Ta2Nb2V2AsP5 (Cm)

Ta2Nb2V2AsP5 was modelled from Ta2Nb4AsP5 (Cm; itself made from NbP by substitution) by replacing 50% of the Nb by V in an ordered pattern.

We optimised the atoms and lattice with plane-wave r2SCAN in our DFT code, keeping the symmetry. We then ran the hybrid HSE06 (our DFT code) on the result. For comparison we relaxed it with PBEsol (our DFT code) and the machine-learned potential SevenNet-0.

Computing times, on virtual CPUs of a shared Intel Xeon server
Method | k-points | One run
r2SCAN (our DFT code) | 10×10×3 | 2.6 min on 2 CPUs
r2SCAN (GPAW) | 10×10×3 | not given
PBEsol (our DFT code) | 10×10×3 | 2.9 min on 1 CPU
rSCAN (VASP) | 10×10×3 | not given
HSE06 (our DFT code) | 10×10×3 | 1.8 min on 8 CPUs
SevenNet-0 | n/a | under 1 s on 1 CPU
PBEsol+DMFT (w2dynamics) | 10×10×4 | not given
One run is the wall time to compute the 12-atom cell from scratch, at fixed geometry with those k-points, plus any analysis of its bands, orbitals and charges, which differs between methods. DMFT's k-points and times are for primitive cells, which can have fewer atoms, and one run covers its bands and all the iterations of its loop.

The formation energy's elemental references include orthorhombic P. HSE06 tends to make a metal's bands too wide and its moments too large, so a GGA is often nearer to measurement. The density of states is a broadened average over interpolated bands, and can be 20% or more from the value at the Fermi level itself.

Monoclinic, Cm (No. 8), with a = 11.717 Å, b = 3.290 Å, c = 9.916 Å, β = 106.3°
P 2a (0.9072, 0, 0.971), 2a (0.6672, 0, 0.053), 2a (0.9248, 0, 0.631), 2a (0.9199, 0, 0.314), 2a (0.6638, 0, 0.389)
As 2a (0.6709, 0, 0.726)
Nb 2a (0.4962, 0, 0.834), 2a (0.2559, 0, 0.579)
V 2a (0.2489, 0, 0.924), 2a (0.5011, 0, 0.498)
Ta 2a (0.4981, 0, 0.166), 2a (0.2502, 0, 0.250)

Property | r2SCAN | HSE06 | PBEsol | SevenNet-0
Formation energy (eV/atom) | −0.925 | n/a | −0.939 | −0.807
Volume per atom (Å³) | 15.28 | n/a | 14.93 | 15.48
Bulk modulus (GPa) | n/a | n/a | n/a | 163
Density of states within 0.4 eV of E_F (states/eV per atom) | 0.30 | 0.21 | 0.31 | n/a

It has no band gap in r2SCAN, and the states at the Fermi level are mainly V d and Nb d. It has none in HSE06 either. Dynamical mean-field theory (PBEsol+DMFT in w2dynamics; U = 3 eV and J = 0.48 eV on Nb d; U = 4.9 eV and J = 0.64 eV on V d; a static U of 2 eV on As p and 2 eV on P p) describes the paramagnet at 600 K. Such results depend on U and J, and some true Mott insulators stay metals. The paramagnet is a Fermi liquid. It has a mass enhancement of 1.1 and no large unscreened d moment.

At 0 K, SevenNet-0 finds no imaginary vibration in a supercell of 24 atoms. Its r2SCAN energy of mixing from Ta2Nb4AsP5 and Ta2V4AsP5 in the Cm structure is +15 meV/atom.